Relaxed structures: Cs2LiYCl6

Hydrostatic pressure was applied to Cs2LiYCl6. The atoms and the lattice relaxed at each pressure.

Cs2LiYCl6 (Fm-3m), at 1.5 GPa, relaxed in PBE (Quantum ESPRESSO):
{"group": "Fm-3m", "cell": {"a": 10.385}, "sites": [["Cl", "24e", 0, 0, 0.2525], ["Cs", "8c", 0.25, 0.25, 0.25], ["Li", "4b", 0, 0, 0.5], ["Y", "4a", 0, 0, 0]]}

Cs2LiYCl6 (Fm-3m), at 3 GPa, relaxed in PBE (Quantum ESPRESSO):
{"group": "Fm-3m", "cell": {"a": 10.217}, "sites": [["Cl", "24e", 0, 0, 0.2547], ["Cs", "8c", 0.25, 0.25, 0.25], ["Li", "4b", 0, 0, 0.5], ["Y", "4a", 0, 0, 0]]}

Cs2LiYCl6 (Fm-3m), at 6 GPa, relaxed in PBE (Quantum ESPRESSO):
{"group": "Fm-3m", "cell": {"a": 9.971}, "sites": [["Cl", "24e", 0, 0, 0.2576], ["Cs", "8c", 0.25, 0.25, 0.25], ["Li", "4b", 0, 0, 0.5], ["Y", "4a", 0, 0, 0]]}
